Relaxed structures: Ta3NbN4O4

In Ta3NbN4O4, every Nb atom was replaced by V, Sb or Bi. Each began in the structure of Ta3NbN4O4, and the atoms and the lattice relaxed within its symmetry.

Ta3NbN4O4 (Cm), relaxed in rSCAN (VASP):
{"group": "Cm", "cell": {"a": 13.085, "b": 3.87, "c": 6.748, "beta": 107.7}, "sites": [["N", "2a", 0.0551, 0.5, 0.8643], ["N", "2a", 0.2397, 0, 0.8551], ["N", "2a", 0.2588, 0.5, 0.1482], ["N", "2a", 0.4466, 0, 0.139], ["Nb", "2a", 0.4, 0, 0.7904], ["O", "2a", 0.1344, 0, 0.2104], ["O", "2a", 0.1402, 0.5, 0.5071], ["O", "2a", 0.3596, 0, 0.4911], ["O", "2a", 0.3608, 0.5, 0.7891], ["Ta", "2a", 0.1028, 0.5, 0.2088], ["Ta", "2a", 0.1907, 0.5, 0.8043], ["Ta", "2a", 0.3113, 0, 0.1919]]}

Ta3NbN4O4 (Cm), relaxed in LDA+U (SIESTA):
{"group": "Cm", "cell": {"a": 12.957, "b": 3.832, "c": 6.652, "beta": 107.61}, "sites": [["N", "2a", 0.0548, 0.5, 0.8631], ["N", "2a", 0.2402, 0, 0.8546], ["N", "2a", 0.259, 0.5, 0.1479], ["N", "2a", 0.4462, 0, 0.1386], ["Nb", "2a", 0.3993, 0, 0.7945], ["O", "2a", 0.135, 0, 0.2083], ["O", "2a", 0.1413, 0.5, 0.5055], ["O", "2a", 0.358, 0, 0.4936], ["O", "2a", 0.3621, 0.5, 0.7913], ["Ta", "2a", 0.1026, 0.5, 0.2049], ["Ta", "2a", 0.1911, 0.5, 0.8035], ["Ta", "2a", 0.3103, 0, 0.1941]]}

Ta3VN4O4 (Cm), relaxed in PBEsol (VASP):
{"group": "Cm", "cell": {"a": 12.811, "b": 3.857, "c": 6.556, "beta": 107.14}, "sites": [["N", "2a", 0.0493, 0.5, 0.8435], ["N", "2a", 0.238, 0, 0.8562], ["N", "2a", 0.2558, 0.5, 0.1502], ["N", "2a", 0.44, 0, 0.1207], ["O", "2a", 0.1301, 0, 0.1995], ["O", "2a", 0.1337, 0.5, 0.5021], ["O", "2a", 0.3568, 0, 0.5068], ["O", "2a", 0.3694, 0.5, 0.797], ["Ta", "2a", 0.0985, 0.5, 0.2036], ["Ta", "2a", 0.2085, 0.5, 0.8026], ["Ta", "2a", 0.3066, 0, 0.2082], ["V", "2a", 0.4134, 0, 0.8094]]}

Ta3VN4O4 (Cm), relaxed in rSCAN (VASP):
{"group": "Cm", "cell": {"a": 12.842, "b": 3.851, "c": 6.587, "beta": 107.15}, "sites": [["N", "2a", 0.0493, 0.5, 0.8441], ["N", "2a", 0.2378, 0, 0.8562], ["N", "2a", 0.2552, 0.5, 0.1499], ["N", "2a", 0.4402, 0, 0.1206], ["O", "2a", 0.1304, 0, 0.2014], ["O", "2a", 0.1336, 0.5, 0.5028], ["O", "2a", 0.3575, 0, 0.5054], ["O", "2a", 0.3687, 0.5, 0.7957], ["Ta", "2a", 0.0982, 0.5, 0.2063], ["Ta", "2a", 0.208, 0.5, 0.8018], ["Ta", "2a", 0.3075, 0, 0.2084], ["V", "2a", 0.4136, 0, 0.8074]]}

Ta3VN4O4 (Cm), relaxed in LDA+U (SIESTA):
{"group": "Cm", "cell": {"a": 12.709, "b": 3.815, "c": 6.513, "beta": 106.97}, "sites": [["N", "2a", 0.0502, 0.5, 0.8458], ["N", "2a", 0.2401, 0, 0.8541], ["N", "2a", 0.256, 0.5, 0.1492], ["N", "2a", 0.4405, 0, 0.1229], ["O", "2a", 0.131, 0, 0.1994], ["O", "2a", 0.1335, 0.5, 0.5017], ["O", "2a", 0.3565, 0, 0.5066], ["O", "2a", 0.369, 0.5, 0.7966], ["Ta", "2a", 0.0986, 0.5, 0.2032], ["Ta", "2a", 0.2058, 0.5, 0.8016], ["Ta", "2a", 0.3074, 0, 0.2097], ["V", "2a", 0.4114, 0, 0.8092]]}

Ta3SbN4O4 (Cm), relaxed in PBEsol (VASP):
{"group": "Cm", "cell": {"a": 13.033, "b": 3.883, "c": 6.732, "beta": 107.19}, "sites": [["N", "2a", 0.0577, 0.5, 0.8693], ["N", "2a", 0.2425, 0, 0.8387], ["N", "2a", 0.2571, 0.5, 0.1444], ["N", "2a", 0.4454, 0, 0.1345], ["O", "2a", 0.1307, 0.5, 0.5042], ["O", "2a", 0.1395, 0, 0.2156], ["O", "2a", 0.3583, 0.5, 0.7808], ["O", "2a", 0.3636, 0, 0.4924], ["Sb", "2a", 0.3984, 0, 0.8043], ["Ta", "2a", 0.1058, 0.5, 0.2096], ["Ta", "2a", 0.1898, 0.5, 0.8], ["Ta", "2a", 0.311, 0, 0.2063]]}

Ta3SbN4O4 (Cm), relaxed in rSCAN (VASP):
{"group": "Cm", "cell": {"a": 13.007, "b": 3.874, "c": 6.742, "beta": 107.12}, "sites": [["N", "2a", 0.0569, 0.5, 0.8679], ["N", "2a", 0.243, 0, 0.8374], ["N", "2a", 0.2572, 0.5, 0.1452], ["N", "2a", 0.4446, 0, 0.1325], ["O", "2a", 0.1314, 0.5, 0.5036], ["O", "2a", 0.1392, 0, 0.2157], ["O", "2a", 0.3608, 0.5, 0.7827], ["O", "2a", 0.3639, 0, 0.4945], ["Sb", "2a", 0.398, 0, 0.8031], ["Ta", "2a", 0.1046, 0.5, 0.2096], ["Ta", "2a", 0.1888, 0.5, 0.7989], ["Ta", "2a", 0.3117, 0, 0.2088]]}

Ta3SbN4O4 (Cm), relaxed in LDA+U (SIESTA):
{"group": "Cm", "cell": {"a": 13.011, "b": 3.852, "c": 6.7, "beta": 107.33}, "sites": [["N", "2a", 0.0598, 0.5, 0.8753], ["N", "2a", 0.2414, 0, 0.8384], ["N", "2a", 0.2569, 0.5, 0.1435], ["N", "2a", 0.4468, 0, 0.1371], ["O", "2a", 0.1254, 0.5, 0.5047], ["O", "2a", 0.1417, 0, 0.2214], ["O", "2a", 0.3535, 0.5, 0.7715], ["O", "2a", 0.366, 0, 0.4888], ["Sb", "2a", 0.4001, 0, 0.8049], ["Ta", "2a", 0.1074, 0.5, 0.2121], ["Ta", "2a", 0.1893, 0.5, 0.7973], ["Ta", "2a", 0.3116, 0, 0.2049]]}

Ta3BiN4O4 (Cm), relaxed in r2SCAN (VASP):
{"group": "Cm", "cell": {"a": 13.231, "b": 3.918, "c": 6.878, "beta": 107.0}, "sites": [["Bi", "2a", 0.4023, 0, 0.7987], ["N", "2a", 0.0658, 0.5, 0.887], ["N", "2a", 0.2396, 0, 0.8431], ["N", "2a", 0.2556, 0.5, 0.1438], ["N", "2a", 0.4481, 0, 0.1415], ["O", "2a", 0.1271, 0.5, 0.5091], ["O", "2a", 0.1398, 0, 0.2255], ["O", "2a", 0.3483, 0.5, 0.7639], ["O", "2a", 0.3658, 0, 0.4759], ["Ta", "2a", 0.1065, 0.5, 0.2174], ["Ta", "2a", 0.1902, 0.5, 0.7951], ["Ta", "2a", 0.311, 0, 0.199]]}

Ta3BiN4O4 (Cm), relaxed in PBEsol (VASP):
{"group": "Cm", "cell": {"a": 13.24, "b": 3.912, "c": 6.859, "beta": 107.01}, "sites": [["Bi", "2a", 0.4033, 0, 0.7993], ["N", "2a", 0.067, 0.5, 0.8897], ["N", "2a", 0.2398, 0, 0.8444], ["N", "2a", 0.255, 0.5, 0.1425], ["N", "2a", 0.4485, 0, 0.1423], ["O", "2a", 0.1256, 0.5, 0.51], ["O", "2a", 0.1404, 0, 0.2264], ["O", "2a", 0.3467, 0.5, 0.7613], ["O", "2a", 0.3659, 0, 0.4739], ["Ta", "2a", 0.1068, 0.5, 0.2179], ["Ta", "2a", 0.1912, 0.5, 0.796], ["Ta", "2a", 0.3099, 0, 0.1962]]}

Ta3BiN4O4 (Cm), relaxed in rSCAN (VASP):
{"group": "Cm", "cell": {"a": 13.23, "b": 3.916, "c": 6.875, "beta": 107.0}, "sites": [["Bi", "2a", 0.4023, 0, 0.7991], ["N", "2a", 0.0664, 0.5, 0.8882], ["N", "2a", 0.2396, 0, 0.8435], ["N", "2a", 0.2556, 0.5, 0.1439], ["N", "2a", 0.4482, 0, 0.1413], ["O", "2a", 0.1265, 0.5, 0.5091], ["O", "2a", 0.1401, 0, 0.2261], ["O", "2a", 0.3474, 0.5, 0.7622], ["O", "2a", 0.3662, 0, 0.4754], ["Ta", "2a", 0.1065, 0.5, 0.2175], ["Ta", "2a", 0.1903, 0.5, 0.7947], ["Ta", "2a", 0.3109, 0, 0.1989]]}

Ta3BiN4O4 (Cm), relaxed in LDA+U (SIESTA):
{"group": "Cm", "cell": {"a": 13.224, "b": 3.859, "c": 6.845, "beta": 107.02}, "sites": [["Bi", "2a", 0.4074, 0, 0.7965], ["N", "2a", 0.0729, 0.5, 0.902], ["N", "2a", 0.2398, 0, 0.8463], ["N", "2a", 0.2534, 0.5, 0.1426], ["N", "2a", 0.4491, 0, 0.1429], ["O", "2a", 0.1171, 0.5, 0.5133], ["O", "2a", 0.1426, 0, 0.2376], ["O", "2a", 0.3409, 0.5, 0.7425], ["O", "2a", 0.3697, 0, 0.467], ["Ta", "2a", 0.1059, 0.5, 0.2246], ["Ta", "2a", 0.1918, 0.5, 0.7918], ["Ta", "2a", 0.3094, 0, 0.1929]]}

Ta3VN4O4 (Cm), held on the lattice of Ta3NbN4O4, relaxed in r2SCAN (VASP):
{"group": "Cm", "cell": {"a": 13.072, "b": 3.862, "c": 6.741, "beta": 107.69}, "sites": [["N", "2a", 0.047, 0.5, 0.8427], ["N", "2a", 0.237, 0, 0.8584], ["N", "2a", 0.2535, 0.5, 0.1472], ["N", "2a", 0.4412, 0, 0.1194], ["O", "2a", 0.1313, 0, 0.2024], ["O", "2a", 0.1355, 0.5, 0.5031], ["O", "2a", 0.3587, 0, 0.5003], ["O", "2a", 0.3662, 0.5, 0.7954], ["Ta", "2a", 0.0989, 0.5, 0.2108], ["Ta", "2a", 0.2071, 0.5, 0.8027], ["Ta", "2a", 0.3092, 0, 0.2088], ["V", "2a", 0.4143, 0, 0.8088]]}

Ta3VN4O4 (Cm), held on the lattice of Ta3NbN4O4, relaxed in PBEsol (VASP):
{"group": "Cm", "cell": {"a": 13.038, "b": 3.863, "c": 6.702, "beta": 107.62}, "sites": [["N", "2a", 0.0477, 0.5, 0.8435], ["N", "2a", 0.2373, 0, 0.8589], ["N", "2a", 0.2538, 0.5, 0.1474], ["N", "2a", 0.4407, 0, 0.119], ["O", "2a", 0.1314, 0, 0.2008], ["O", "2a", 0.1356, 0.5, 0.5023], ["O", "2a", 0.3582, 0, 0.5017], ["O", "2a", 0.3666, 0.5, 0.7965], ["Ta", "2a", 0.099, 0.5, 0.2076], ["Ta", "2a", 0.2073, 0.5, 0.8033], ["Ta", "2a", 0.3082, 0, 0.2083], ["V", "2a", 0.4142, 0, 0.8107]]}

Ta3VN4O4 (Cm), held on the lattice of Ta3NbN4O4, relaxed in rSCAN (VASP):
{"group": "Cm", "cell": {"a": 13.085, "b": 3.87, "c": 6.747, "beta": 107.68}, "sites": [["N", "2a", 0.0474, 0.5, 0.8428], ["N", "2a", 0.2367, 0, 0.8591], ["N", "2a", 0.2533, 0.5, 0.1472], ["N", "2a", 0.4412, 0, 0.1192], ["O", "2a", 0.1311, 0, 0.2028], ["O", "2a", 0.1359, 0.5, 0.5034], ["O", "2a", 0.3586, 0, 0.4995], ["O", "2a", 0.3658, 0.5, 0.7952], ["Ta", "2a", 0.0989, 0.5, 0.2114], ["Ta", "2a", 0.2076, 0.5, 0.8031], ["Ta", "2a", 0.309, 0, 0.2081], ["V", "2a", 0.4144, 0, 0.8081]]}

Ta3VN4O4 (Cm), held on the lattice of Ta3NbN4O4, relaxed in LDA+U (SIESTA):
{"group": "Cm", "cell": {"a": 12.958, "b": 3.832, "c": 6.652, "beta": 107.61}, "sites": [["N", "2a", 0.0487, 0.5, 0.8456], ["N", "2a", 0.2389, 0, 0.8572], ["N", "2a", 0.2542, 0.5, 0.1473], ["N", "2a", 0.4412, 0, 0.1215], ["O", "2a", 0.1322, 0, 0.2003], ["O", "2a", 0.1356, 0.5, 0.5022], ["O", "2a", 0.358, 0, 0.5022], ["O", "2a", 0.3659, 0.5, 0.7961], ["Ta", "2a", 0.0991, 0.5, 0.2071], ["Ta", "2a", 0.2051, 0.5, 0.8028], ["Ta", "2a", 0.3089, 0, 0.2087], ["V", "2a", 0.4124, 0, 0.8089]]}
